Computed properties of Sn5MgSe6 (P4mm)

This crystal was derived from Sn5ZnO6 (P4mm; itself made from SnO by substitution) by replacing Zn by Mg, then replacing O by Se.

Structure relaxed by r2SCAN+rVV10 in the program VASP. Also run on that structure: LDA (Quantum ESPRESSO). Relaxed separately: rev-vdW-DF2 (VASP).

Computing times, on virtual CPUs of a shared AMD EPYC server
Method | k-points | One run
r2SCAN+rVV10 (VASP) | 7×7×2 | not given
rev-vdW-DF2 (VASP) | 7×7×2 | not given
LDA (Quantum ESPRESSO) | 7×7×2 | 3.9 min on 8 CPUs
SCAN (GPAW) | 7×7×2 | not given
One run is the wall time to compute the 12-atom cell from scratch, at fixed geometry with those k-points, plus any analysis of its bands, orbitals and charges, which differs between methods.

The cell's proportions changed by 56% as it relaxed. A machine-learned potential finds that this structure, once disturbed, distorts and gains at least 160 meV per atom. The density of states is a broadened average over interpolated bands, and can be 20% or more from the value at the Fermi level itself.

Tetragonal, P4mm (No. 99), with a = 5.124 Å, c = 12.660 Å
Se 2c (0, 1/2, 0.9835), 2c (0, 1/2, 0.3265), 2c (0, 1/2, 0.6636)
Mg 1b (1/2, 1/2, 0.9721)
Sn 1a (0, 0, 0.0869), 1b (1/2, 1/2, 0.2316), 1a (0, 0, 0.4300), 1b (1/2, 1/2, 0.5657), 1a (0, 0, 0.7664)

Band gap (eV): r2SCAN+rVV10 gives 0.18, rev-vdW-DF2 gives 0.00, LDA gives 0.05
Formation energy (eV/atom): r2SCAN+rVV10 gives −0.433, rev-vdW-DF2 gives −0.420
Volume per atom (Å³): r2SCAN+rVV10 gives 27.70, rev-vdW-DF2 gives 27.42
Density of states within 0.4 eV of E_F (states/eV per atom): rev-vdW-DF2 gives 0.23